Relaxed structures: CdHgGeSe4

In CdHgGeSe4, a fraction x of the Ge atoms was replaced by Si. Every composition used one cell of 14 atoms with 2 of these sites, and the atoms and the lattice relaxed.

CdHgGeSe4 (I-4), relaxed in HSE06 (our DFT code):
{"group": "I-4", "cell": {"a": 5.752, "c": 11.581}, "sites": [["Cd", "2d", 0, 0.5, 0.75], ["Ge", "2c", 0, 0.5, 0.25], ["Hg", "2b", 0, 0, 0.5], ["Se", "8g", 0.198, 0.7551, 0.1221]]}

CdHgGeSe4 (started in I-4), relaxed in PBEsol (our DFT code):
{"group": "C2", "cell": {"a": 8.025, "b": 11.281, "c": 5.674, "beta": 134.99}, "sites": [["Cd", "2b", 0, 0.25, 0.5], ["Ge", "2b", 0, 0.75, 0.5], ["Hg", "2a", 0, 0.0001, 0], ["Se", "4c", 0.1916, 0.6171, 0.4258], ["Se", "4c", 0.2343, 0.3828, 0.0427]]}

CdHgGeSe4 (started in I-4), relaxed in WC (SIESTA):
{"group": "C2", "cell": {"a": 8.041, "b": 10.986, "c": 5.685, "beta": 134.99}, "sites": [["Cd", "2b", 0, 0.2499, 0.5], ["Ge", "2b", 0, 0.75, 0.5], ["Hg", "2a", 0, 0.0002, 0], ["Se", "4c", 0.1882, 0.6124, 0.4157], ["Se", "4c", 0.2276, 0.3876, 0.0392]]}

Cd2Hg2SiGeSe8 (C2), relaxed in PBEsol (our DFT code):
{"group": "C2", "cell": {"a": 7.994, "b": 11.255, "c": 7.993, "beta": 90.0}, "sites": [["Cd", "2a", 0, 0.4974, 0], ["Cd", "2b", 0, 0.0025, 0.5], ["Ge", "2a", 0, 0.9999, 0], ["Hg", "4c", 0.2485, 0.25, 0.251], ["Se", "4c", 0.0332, 0.6276, 0.2775], ["Se", "4c", 0.04, 0.1338, 0.7721], ["Se", "4c", 0.2226, 0.3729, 0.535], ["Se", "4c", 0.2276, 0.8657, 0.038], ["Si", "2b", 0, 0.5002, 0.5]]}

Cd2Hg2SiGeSe8 (C2), relaxed in r2SCAN (our DFT code):
{"group": "C2", "cell": {"a": 8.099, "b": 11.448, "c": 8.099, "beta": 90.01}, "sites": [["Cd", "2a", 0, 0.498, 0], ["Cd", "2b", 0, 0.0019, 0.5], ["Ge", "2a", 0, 0.9997, 0], ["Hg", "4c", 0.249, 0.25, 0.2519], ["Se", "4c", 0.0281, 0.6244, 0.2793], ["Se", "4c", 0.0337, 0.1299, 0.7739], ["Se", "4c", 0.2207, 0.3763, 0.5299], ["Se", "4c", 0.226, 0.8694, 0.0318], ["Si", "2b", 0, 0.5003, 0.5]]}

Cd2Hg2SiGeSe8 (C2), relaxed in WC (SIESTA):
{"group": "C2", "cell": {"a": 8.004, "b": 10.983, "c": 8.003, "beta": 90.03}, "sites": [["Cd", "2a", 0, 0.4973, 0], ["Cd", "2b", 0, 0.0029, 0.5], ["Ge", "2b", 0, 0.5003, 0.5], ["Hg", "4c", 0.2476, 0.2501, 0.249], ["Se", "4c", 0.0371, 0.8684, 0.2235], ["Se", "4c", 0.0456, 0.3618, 0.7295], ["Se", "4c", 0.2235, 0.1307, 0.9606], ["Se", "4c", 0.2292, 0.6391, 0.457], ["Si", "2a", 0, 0.9996, 0]]}

CdHgSiSe4 (I-4), relaxed in HSE06 (our DFT code):
{"group": "I-4", "cell": {"a": 5.706, "c": 11.479}, "sites": [["Cd", "2d", 0, 0.5, 0.75], ["Hg", "2b", 0, 0, 0.5], ["Se", "8g", 0.1917, 0.7482, 0.1256], ["Si", "2c", 0, 0.5, 0.25]]}

CdHgSiSe4 (started in I-4), relaxed in PBEsol (our DFT code):
{"group": "C2", "cell": {"a": 7.964, "b": 11.217, "c": 5.631, "beta": 134.99}, "sites": [["Cd", "2b", 0, 0.25, 0.5], ["Hg", "2a", 0, 0, 0], ["Se", "4c", 0.1856, 0.6214, 0.4278], ["Se", "4c", 0.2422, 0.3786, 0.0566], ["Si", "2b", 0, 0.75, 0.5]]}

CdHgSiSe4 (I-4), relaxed in r2SCAN (our DFT code):
{"group": "I-4", "cell": {"a": 5.707, "c": 11.393}, "sites": [["Cd", "2d", 0, 0.5, 0.75], ["Hg", "2b", 0, 0, 0.5], ["Se", "8g", 0.1894, 0.7507, 0.1247], ["Si", "2c", 0, 0.5, 0.25]]}

CdHgSiSe4 (started in I-4), relaxed in WC (SIESTA):
{"group": "C2", "cell": {"a": 7.967, "b": 10.954, "c": 5.633, "beta": 134.99}, "sites": [["Cd", "2b", 0, 0.2499, 0.5], ["Hg", "2a", 0, 0.0002, 0], ["Se", "4c", 0.1817, 0.6176, 0.4184], ["Se", "4c", 0.2368, 0.3823, 0.0549], ["Si", "2b", 0, 0.75, 0.5]]}
